Crystal record: NaLiC2 (C2/c)

The starting structure is that of LiC (Immm), with 1/2 of the Li replaced by Na in one ordered arrangement.

How was it computed?
GPAW relaxed the cell in PBE, with GPAW's PBE PAW data sets, plane waves to 500 eV, Gaussian smearing of 0.02 eV. That geometry also served for the hybrid HSE06@PBE (GPAW). A copy was also relaxed with the machine-learned potential PET-OMat-S.

Computing times, on virtual CPUs of a shared server
Method | k-points | One run
PBE (GPAW) | 6×6×4 | 84 s on 2 CPUs
mBJ (VASP) | 6×6×4 | not given
HSE06@PBE (GPAW) | 3×3×2 | 31 s on 1 CPU
PET-OMat-S | n/a | under 1 s on 1 CPU
One run is the wall time to compute the 8-atom cell from scratch, at fixed geometry with those k-points, plus any analysis of its bands, orbitals and charges, which differs between methods.

A machine-learned potential finds that this structure, once disturbed, distorts and gains at least 8 meV per atom. The HSE06@PBE k-mesh misses a band edge, which was reached by a step of 0.24 eV along the PBE bands. The formation energy's elemental references include diamond-cubic C.

Where are the atoms?
data_NaLiC2
_symmetry_space_group_name_H-M 'C2/c'
_symmetry_Int_Tables_number 15
_cell_length_a 6.438
_cell_length_b 6.159
_cell_length_c 6.144
_cell_angle_alpha 90
_cell_angle_beta 100.23
_cell_angle_gamma 90
loop_
_atom_site_label
_atom_site_fract_x
_atom_site_fract_y
_atom_site_fract_z
Li1 0 0.5041 0.25
C1 0.1876 0.7032 0.053
Na1 0 0.0161 0.75

What does the calculation predict?
Band gap (eV): PBE gives 3.48, HSE06@PBE gives 4.69
Formation energy (eV/atom): PBE gives 0.074, PET-OMat-S gives 0.076
Volume per atom (Å³): PBE gives 14.98, PET-OMat-S gives 15.06

In PBE the gap is nearly direct; the valence edge is mainly C p; the conduction edge is mainly C p.

What is known of its stability?
At 0 K, PET-OMat-S finds it unstable against strain. In PBE it is unstable against its elements.